Relaxed structures: In2Ga2Se5Te

One point defect at a time was put into In2Ga2Se5Te: Se vacancy (site 1 of 5); In interstitial. The perfect cell has 30 atoms. Its lattice was held, and the atoms relaxed.

In2Ga2Se5Te (P1), relaxed in r2SCAN+D3(BJ):
30
Lattice="1.4979 3.9718 -6.7208 -9.8452 -1.9859 -0.9287 -1.4979 7.9437 6.7208" pbc="T T T"
Ga -0.722 3.973 -5.744
Ga -6.834 3.971 -4.75
Se 0.735 5.957 -4.401
Se -2.372 3.972 -3.911
Se -5.997 1.985 -3.489
Se -5.997 5.956 -3.489
In -1.296 1.986 -2.47
In -1.296 5.958 -2.47
In -7.509 1.986 -1.328
In -7.509 5.958 -1.328
Se -0.139 3.971 -0.868
Se -0.139 7.943 -0.868
Te -3.336 1.988 -0.436
Te -3.336 5.96 -0.436
Te -3.336 9.931 -0.436
Se -6.667 0 0.161
Se -6.667 3.971 0.161
Se -6.667 7.943 0.161
Ga -2.22 3.973 0.976
Ga -2.22 7.945 0.976
Ga -8.332 3.971 1.97
Ga -8.332 7.943 1.97
Se -0.763 5.957 2.319
Se -0.763 9.929 2.319
Se -3.87 3.972 2.81
Se -3.87 7.944 2.81
Se -7.495 5.956 3.231
In -2.794 5.958 4.251
In -9.007 5.958 5.393
Se -1.637 7.943 5.852

In2Ga2Se5Te (P1), relaxed in rVV10:
30
Lattice="1.6328 4.0447 -6.8989 -9.9265 -2.0224 -0.7739 -1.6328 8.0895 6.8989" pbc="T T T"
Ga -0.863 4.042 -5.76
Ga -6.794 4.046 -4.791
Se 0.78 6.067 -4.572
Se -2.442 4.044 -3.854
Se -5.913 2.023 -3.498
Se -5.913 6.068 -3.498
In -1.152 2.022 -2.461
In -1.152 6.067 -2.461
In -7.458 2.024 -1.292
In -7.458 6.068 -1.292
Se -0.073 4.045 -0.862
Se -0.073 8.089 -0.862
Te -3.401 2.021 -0.436
Te -3.401 6.065 -0.436
Te -3.401 10.11 -0.436
Se -6.675 0.001 0.285
Se -6.675 4.046 0.285
Se -6.675 8.09 0.285
Ga -2.495 4.042 1.139
Ga -2.495 8.087 1.139
Ga -8.427 4.046 2.108
Ga -8.427 8.091 2.108
Se -0.852 6.067 2.326
Se -0.852 10.112 2.326
Se -4.075 4.044 3.045
Se -4.075 8.089 3.045
Se -7.546 6.068 3.401
In -2.785 6.067 4.438
In -9.091 6.068 5.607
Se -1.706 8.089 6.037

A neutral Se vacancy (site 1 of 5) in In2Ga2Se5Te (P1), 30-atom cell, relaxed in r2SCAN+D3(BJ):
29
Lattice="1.4979 3.9718 -6.7208 -9.8452 -1.9859 -0.9287 -1.4979 7.9437 6.7208" pbc="T T T"
Ga -0.969 4.369 -5.594
Ga -6.823 3.658 -4.883
Se 0.702 5.883 -4.461
Se -2.569 4.196 -3.815
Se -5.93 1.758 -3.557
Se -6.004 5.679 -3.637
In -1.281 2.279 -2.529
In -1.238 6.101 -2.406
In -7.45 1.767 -1.419
In -7.306 5.802 -1.35
Se -0.098 4.017 -0.892
Se 0.031 7.929 -0.833
Te -3.35 2.275 -0.457
Te -3.326 6.335 -0.371
Te -3.031 10.236 -0.334
Se -6.94 -0.425 -0.14
Se -6.772 7.933 -0.004
Se -6.619 3.746 0.109
Ga -2.522 4.305 1.059
Ga -2.039 8.194 1.157
Ga -8.251 3.791 1.931
Ga -8.158 7.613 1.956
Se -0.708 5.891 2.263
Se -0.615 9.894 2.402
Se -3.884 4.211 3.035
Se -3.684 8.065 3.029
Se -7.6 5.673 3.325
In -2.42 6.11 4.418
In -9.94 5.629 5.063

A neutral Se vacancy (site 1 of 5) in In2Ga2Se5Te (P1), 30-atom cell, relaxed in rVV10:
29
Lattice="1.6328 4.0447 -6.8989 -9.9265 -2.0224 -0.7739 -1.6328 8.0895 6.8989" pbc="T T T"
Ga -0.922 4.507 -5.77
Ga -6.753 3.682 -4.814
Se 0.822 6.025 -4.621
Se -2.539 4.313 -3.928
Se -5.875 1.714 -3.46
Se -5.915 5.737 -3.517
In -1.206 2.359 -2.619
In -1.104 6.22 -2.491
In -7.42 1.746 -1.264
In -7.296 5.873 -1.205
Se -0.037 4.074 -0.897
Se 0.073 8.081 -0.85
Te -3.39 2.408 -0.5
Te -3.366 6.518 -0.434
Te -3.127 10.515 -0.422
Se -6.915 -0.472 0.096
Se -6.791 8.031 0.226
Se -6.646 3.773 0.331
Ga -2.693 4.461 1.12
Ga -2.308 8.451 1.197
Ga -8.363 3.792 2.171
Ga -8.277 7.68 2.178
Se -0.782 5.996 2.295
Se -0.69 10.099 2.372
Se -4.07 4.284 3.137
Se -3.866 8.243 3.165
Se -7.73 5.722 3.61
In -2.529 6.176 4.5
In -10.134 5.716 5.422

A neutral In interstitial in In2Ga2Se5Te (P1), 30-atom cell, relaxed in r2SCAN+D3(BJ):
31
Lattice="1.4979 3.9718 -6.7208 -9.8452 -1.9859 -0.9287 -1.4979 7.9437 6.7208" pbc="T T T"
Ga -0.376 3.883 -5.735
Ga -6.856 3.957 -4.796
Se 0.72 5.974 -4.408
Se -2.3 3.971 -3.901
Se -6.064 5.982 -3.579
Se -6.088 1.934 -3.545
In -1.296 1.968 -2.374
In -1.242 6.004 -2.427
In -4.409 3.949 -2.152
In -7.529 5.96 -1.398
In -7.563 1.951 -1.341
Se -0.155 7.998 -0.882
Se -0.2 3.984 -0.826
Te -3.377 6.087 -0.401
Te -3.351 9.956 -0.369
Te -3.361 1.866 -0.335
Se -6.754 3.975 0.11
Se -6.63 7.895 0.117
Se -6.658 0.01 0.166
Ga -2.355 4.01 0.986
Ga -2.173 8.037 1.123
Ga -8.415 4.028 1.932
Ga -8.274 7.852 1.92
Se -0.866 6.024 2.318
Se -0.749 9.888 2.385
Se -3.97 3.939 2.844
Se -3.951 8.002 2.874
Se -7.442 5.931 3.206
In -2.922 5.953 4.245
In -8.912 5.951 5.386
Se -1.554 7.913 5.823

A neutral In interstitial in In2Ga2Se5Te (P1), 30-atom cell, relaxed in rVV10:
31
Lattice="1.6328 4.0447 -6.8989 -9.9265 -2.0224 -0.7739 -1.6328 8.0895 6.8989" pbc="T T T"
Ga -0.131 3.94 -5.859
Ga -6.832 4.023 -4.837
Se 0.77 6.099 -4.572
Se -2.282 4.042 -4.003
Se -6.041 6.095 -3.57
Se -6.054 1.976 -3.513
In -1.161 6.078 -2.465
In -1.28 2.036 -2.367
In -4.355 4.012 -2.184
In -7.593 1.989 -1.274
In -7.532 6.094 -1.329
Se -0.142 8.135 -0.878
Se -0.218 4.06 -0.771
Te -3.473 6.288 -0.427
Te -3.46 1.84 -0.307
Te -3.386 10.16 -0.31
Se -6.785 4.057 0.237
Se -6.67 0.037 0.323
Se -6.606 8.034 0.272
Ga -2.738 4.117 1.043
Ga -2.27 8.173 1.271
Ga -8.513 4.124 2.084
Ga -8.305 7.967 2.101
Se -0.962 6.111 2.389
Se -0.776 10.054 2.51
Se -4.209 3.985 3.033
Se -4.107 8.157 3.028
Se -7.466 6.016 3.447
In -3.05 6.043 4.414
In -8.997 6.068 5.668
Se -1.631 8.048 5.972
